Relaxed structures: HfVMo2

The amount of Ta in HfVMo2 was varied, by putting it in place of one V atom in cells of 32 and 16 atoms. In each cell the atoms and the lattice relaxed.

Ta substituting for V in HfVMo2 (P2/m), 12.5% Ta, relaxed in PBEsol:
{"group": "C2/m", "cell": {"a": 14.216, "b": 8.647, "c": 8.369, "beta": 94.54}, "sites": [["Hf", "4i", 0.0629, 0.5, 0.3762], ["Hf", "4i", 0.0631, 0, 0.3762], ["Hf", "4i", 0.1877, 0, 0.1241], ["Hf", "4i", 0.1916, 0.5, 0.1298], ["Mo", "8j", 0.0306, 0.2464, 0.1819], ["Mo", "8j", 0.0954, 0.2496, 0.5716], ["Mo", "8j", 0.1548, 0.2502, 0.929], ["Mo", "8j", 0.2203, 0.249, 0.3213], ["Ta", "2b", 0, 0.5, 0], ["V", "2a", 0, 0, 0], ["V", "4i", 0.1243, 0, 0.7488], ["V", "4i", 0.1257, 0.5, 0.7476], ["V", "4i", 0.2497, 0.5, 0.5007]]}

Ta substituting for V in HfVMo2 (P2/m), 25% Ta, relaxed in PBEsol:
{"group": "C2/m", "cell": {"a": 10.612, "b": 8.691, "c": 7.127, "beta": 128.15}, "sites": [["Hf", "4i", 0.1242, 0, 0.7492], ["Hf", "4i", 0.1274, 0.5, 0.746], ["Mo", "8j", 0.0713, 0.2494, 0.3805], ["Mo", "8j", 0.1817, 0.2471, 0.1209], ["Ta", "2b", 0, 0.5, 0], ["V", "2a", 0, 0, 0], ["V", "4i", 0.2458, 0, 0.4952]]}
